Crystal record: YCu3AgZn2 (Fmm2)

YCu3AgZn2 was modelled from YCu4Zn2 (I4/mmm) by replacing 25% of the Cu by Ag in an ordered pattern.

How was it computed?
Our DFT code relaxed the cell in r2SCAN, with our DFT code's soft PAW datasets, plane waves to 500 eV, Gaussian smearing of 0.1 eV. A copy was also relaxed with PBEsol (our DFT code), the machine-learned potential PET-OMat-S and GAM (VASP).

Computing times, on virtual CPUs of a shared AMD EPYC server
Method | k-points | One run
r2SCAN (our DFT code) | 10×10×10 | 3.5 min on 1 CPU
PBEsol (our DFT code) | 10×10×10 | 1.9 min on 1 CPU
GAM (VASP) | 10×10×10 | not given
r2SCAN+rVV10 (our DFT code) | 10×10×10 | 1.8 min on 1 CPU
PET-OMat-S | n/a | under 1 s on 1 CPU
One run is the wall time to compute the 7-atom cell from scratch, at fixed geometry with those k-points, plus any analysis of its bands, orbitals and charges, which differs between methods.

GAM is a nonseparable gradient functional of the Minnesota family, made for molecules, including those with transition metals. The density of states is a broadened average over interpolated bands, and can be 20% or more from the value at the Fermi level itself.

Where are the atoms?
data_YCu3AgZn2
_symmetry_space_group_name_H-M 'Fmm2'
_symmetry_Int_Tables_number 42
_cell_length_a 5.024
_cell_length_b 9.393
_cell_length_c 9.11
_cell_angle_alpha 90
_cell_angle_beta 90
_cell_angle_gamma 90
loop_
_atom_site_label
_atom_site_fract_x
_atom_site_fract_y
_atom_site_fract_z
Ag1 0 0 0.3123
Cu1 0 0 0.6788
Cu2 0 0.3003 0.0063
Zn1 0.25 0.25 0.2508
Y1 0 0 0.9946

What is known of its stability?
At 0 K, r2SCAN finds no imaginary vibration at the zone centre. Its r2SCAN energy of mixing from YCu4Zn2 and YAg4Zn2 in the I4/mmm structure is +23 meV/atom.

What does the calculation predict?
Formation energy (eV/atom): r2SCAN gives −0.200, PBEsol gives −0.206, PET-OMat-S gives −0.217, GAM gives −0.086
Volume per atom (Å³): r2SCAN gives 15.35, PBEsol gives 15.03, PET-OMat-S gives 15.80, GAM gives 16.76
Bulk modulus (GPa): PBEsol gives 113, PET-OMat-S gives 96
Density of states within 0.4 eV of E_F (states/eV per atom): r2SCAN gives 0.41, PBEsol gives 0.42, GAM gives 0.45
Shear modulus (GPa): PBEsol gives 38, PET-OMat-S gives 29
Debye temperature from elasticity (K): PBEsol gives 292, PET-OMat-S gives 256

It has no band gap in r2SCAN.